Relaxed structures: MoAl5

In MoAl5, one Mo atom in 8 was replaced by Sb, Au or Bi. All runs used one cell of 48 atoms, in which the atoms and the lattice relaxed.

Sb substituting for Mo in MoAl5 (P6322), 1 in 8, relaxed in r2SCAN:
{"group": "P312", "cell": {"a": 9.805, "c": 8.94}, "sites": [["Al", "1b", 0, 0, 0.5], ["Al", "1c", "1/3", "2/3", 0], ["Al", "1d", "1/3", "2/3", 0.5], ["Al", "1e", "2/3", "1/3", 0], ["Al", "3j", 0.1663, 0.3327, 0], ["Al", "3j", 0.3299, 0.1649, 0], ["Al", "3k", 0.016, 0.508, 0.5], ["Al", "3k", 0.3135, 0.1568, 0.5], ["Al", "6l", 0.0107, 0.1685, 0.2471], ["Al", "6l", 0.1701, 0.4967, 0.2472], ["Al", "6l", 0.3404, 0.0045, 0.749], ["Al", "6l", 0.4965, 0.159, 0.2407], ["Mo", "1a", 0, 0, 0], ["Mo", "3j", 0.0051, 0.5025, 0], ["Mo", "3k", 0.1666, 0.3333, 0.5], ["Sb", "1f", "2/3", "1/3", 0.5]]}

Sb substituting for Mo in MoAl5 (P6322), 1 in 8, relaxed in PBEsol:
{"group": "P312", "cell": {"a": 9.82, "c": 8.934}, "sites": [["Al", "1a", 0, 0, 0], ["Al", "1c", "1/3", "2/3", 0], ["Al", "1d", "1/3", "2/3", 0.5], ["Al", "1f", "2/3", "1/3", 0.5], ["Al", "3j", 0.0163, 0.5081, 0], ["Al", "3j", 0.3129, 0.1565, 0], ["Al", "3k", 0.1665, 0.333, 0.5], ["Al", "3k", 0.3293, 0.1647, 0.5], ["Al", "6l", 0.012, 0.1687, 0.7471], ["Al", "6l", 0.1696, 0.4962, 0.7472], ["Al", "6l", 0.341, 0.0045, 0.2488], ["Al", "6l", 0.4964, 0.1588, 0.7401], ["Mo", "1b", 0, 0, 0.5], ["Mo", "3j", 0.1666, 0.3332, 0], ["Mo", "3k", 0.0054, 0.5027, 0.5], ["Sb", "1e", "2/3", "1/3", 0]]}

Sb substituting for Mo in MoAl5 (P6322), 1 in 8, relaxed in HSE06:
{"group": "P312", "cell": {"a": 9.83, "c": 8.932}, "sites": [["Al", "1a", 0, 0, 0], ["Al", "1c", "1/3", "2/3", 0], ["Al", "1d", "1/3", "2/3", 0.5], ["Al", "1f", "2/3", "1/3", 0.5], ["Al", "3j", 0.0168, 0.5084, 0], ["Al", "3j", 0.3116, 0.1558, 0], ["Al", "3k", 0.1666, 0.3331, 0.5], ["Al", "3k", 0.3293, 0.1647, 0.5], ["Al", "6l", 0.0132, 0.1691, 0.7469], ["Al", "6l", 0.1699, 0.496, 0.747], ["Al", "6l", 0.3419, 0.005, 0.2486], ["Al", "6l", 0.4966, 0.1584, 0.74], ["Mo", "1b", 0, 0, 0.5], ["Mo", "3j", 0.1666, 0.3331, 0], ["Mo", "3k", 0.0059, 0.5029, 0.5], ["Sb", "1e", "2/3", "1/3", 0]]}

Au substituting for Mo in MoAl5 (P6322), 1 in 8, relaxed in r2SCAN:
{"group": "P312", "cell": {"a": 9.741, "c": 8.903}, "sites": [["Al", "1b", 0, 0, 0.5], ["Al", "1c", "1/3", "2/3", 0], ["Al", "1d", "1/3", "2/3", 0.5], ["Al", "1e", "2/3", "1/3", 0], ["Al", "3j", 0.1665, 0.333, 0], ["Al", "3j", 0.3325, 0.1662, 0], ["Al", "3k", 0.0071, 0.5036, 0.5], ["Al", "3k", 0.3238, 0.1619, 0.5], ["Al", "6l", 0.0001, 0.3364, 0.7497], ["Al", "6l", 0.0062, 0.1679, 0.2489], ["Al", "6l", 0.166, 0.4973, 0.249], ["Al", "6l", 0.5034, 0.1657, 0.2441], ["Au", "1f", "2/3", "1/3", 0.5], ["Mo", "1a", 0, 0, 0], ["Mo", "3j", 0.0044, 0.5022, 0], ["Mo", "3k", 0.1662, 0.3324, 0.5]]}

Au substituting for Mo in MoAl5 (P6322), 1 in 8, relaxed in PBEsol:
{"group": "P312", "cell": {"a": 9.753, "c": 8.896}, "sites": [["Al", "1a", 0, 0, 0], ["Al", "1d", "1/3", "2/3", 0.5], ["Al", "1e", "2/3", "1/3", 0], ["Al", "1f", "2/3", "1/3", 0.5], ["Al", "3j", 0.0002, 0.5001, 0], ["Al", "3j", 0.1672, 0.3344, 0], ["Al", "3k", 0.1717, 0.3434, 0.5], ["Al", "3k", 0.3408, 0.1704, 0.5], ["Al", "6l", 0.1653, 0.506, 0.2487], ["Al", "6l", 0.168, 0.0046, 0.244], ["Al", "6l", 0.3336, 0.0037, 0.7496], ["Al", "6l", 0.4989, 0.1634, 0.249], ["Au", "1b", 0, 0, 0.5], ["Mo", "1c", "1/3", "2/3", 0], ["Mo", "3j", 0.3379, 0.1689, 0], ["Mo", "3k", 0.0011, 0.5005, 0.5]]}

Au substituting for Mo in MoAl5 (P6322), 1 in 8, relaxed in HSE06:
{"group": "P312", "cell": {"a": 9.76, "c": 8.9}, "sites": [["Al", "1a", 0, 0, 0], ["Al", "1d", "1/3", "2/3", 0.5], ["Al", "1e", "2/3", "1/3", 0], ["Al", "1f", "2/3", "1/3", 0.5], ["Al", "3j", 0.1672, 0.3345, 0], ["Al", "3j", 0.5001, 0.0001, 0], ["Al", "3k", 0.1723, 0.3446, 0.5], ["Al", "3k", 0.3408, 0.1704, 0.5], ["Al", "6l", 0.165, 0.5066, 0.2488], ["Al", "6l", 0.1679, 0.005, 0.2432], ["Al", "6l", 0.3333, 0.0042, 0.7492], ["Al", "6l", 0.4989, 0.1633, 0.249], ["Au", "1b", 0, 0, 0.5], ["Mo", "1c", "1/3", "2/3", 0], ["Mo", "3j", 0.3383, 0.1691, 0], ["Mo", "3k", 0.0012, 0.5006, 0.5]]}

Bi substituting for Mo in MoAl5 (P6322), 1 in 8, relaxed in r2SCAN:
{"group": "P312", "cell": {"a": 9.838, "c": 8.951}, "sites": [["Al", "1b", 0, 0, 0.5], ["Al", "1c", "1/3", "2/3", 0], ["Al", "1d", "1/3", "2/3", 0.5], ["Al", "1e", "2/3", "1/3", 0], ["Al", "3j", 0.1664, 0.3329, 0], ["Al", "3j", 0.3281, 0.164, 0], ["Al", "3k", 0.0197, 0.5099, 0.5], ["Al", "3k", 0.3097, 0.1549, 0.5], ["Al", "6l", 0.0124, 0.1687, 0.2469], ["Al", "6l", 0.171, 0.4966, 0.2468], ["Al", "6l", 0.3415, 0.0051, 0.7487], ["Al", "6l", 0.4938, 0.1565, 0.2376], ["Bi", "1f", "2/3", "1/3", 0.5], ["Mo", "1a", 0, 0, 0], ["Mo", "3j", 0.0061, 0.5031, 0], ["Mo", "3k", 0.1667, 0.3334, 0.5]]}

Bi substituting for Mo in MoAl5 (P6322), 1 in 8, relaxed in PBEsol:
{"group": "P312", "cell": {"a": 9.852, "c": 8.944}, "sites": [["Al", "1a", 0, 0, 0], ["Al", "1d", "1/3", "2/3", 0.5], ["Al", "1e", "2/3", "1/3", 0], ["Al", "1f", "2/3", "1/3", 0.5], ["Al", "3j", 0.0001, 0.5, 0], ["Al", "3j", 0.1696, 0.3391, 0], ["Al", "3k", 0.1787, 0.3573, 0.5], ["Al", "3k", 0.3532, 0.1766, 0.5], ["Al", "6l", 0.1644, 0.5115, 0.2469], ["Al", "6l", 0.1771, 0.004, 0.2372], ["Al", "6l", 0.3284, 0.0038, 0.7486], ["Al", "6l", 0.5039, 0.1628, 0.2469], ["Bi", "1b", 0, 0, 0.5], ["Mo", "1c", "1/3", "2/3", 0], ["Mo", "3j", 0.3398, 0.1699, 0], ["Mo", "3k", 0.5, 0, 0.5]]}

Bi substituting for Mo in MoAl5 (P6322), 1 in 8, relaxed in HSE06:
{"group": "P312", "cell": {"a": 9.862, "c": 8.941}, "sites": [["Al", "1b", 0, 0, 0.5], ["Al", "1c", "1/3", "2/3", 0], ["Al", "1e", "2/3", "1/3", 0], ["Al", "1f", "2/3", "1/3", 0.5], ["Al", "3j", 0.1793, 0.3587, 0], ["Al", "3j", 0.3536, 0.1768, 0], ["Al", "3k", 0.1696, 0.3392, 0.5], ["Al", "3k", 0.5001, 0.0001, 0.5], ["Al", "6l", 0.164, 0.5124, 0.7468], ["Al", "6l", 0.1774, 0.0047, 0.7369], ["Al", "6l", 0.3279, 0.0042, 0.2484], ["Al", "6l", 0.5041, 0.1625, 0.7468], ["Bi", "1a", 0, 0, 0], ["Mo", "1d", "1/3", "2/3", 0.5], ["Mo", "3j", 0.0001, 0.5, 0], ["Mo", "3k", 0.3402, 0.1701, 0.5]]}
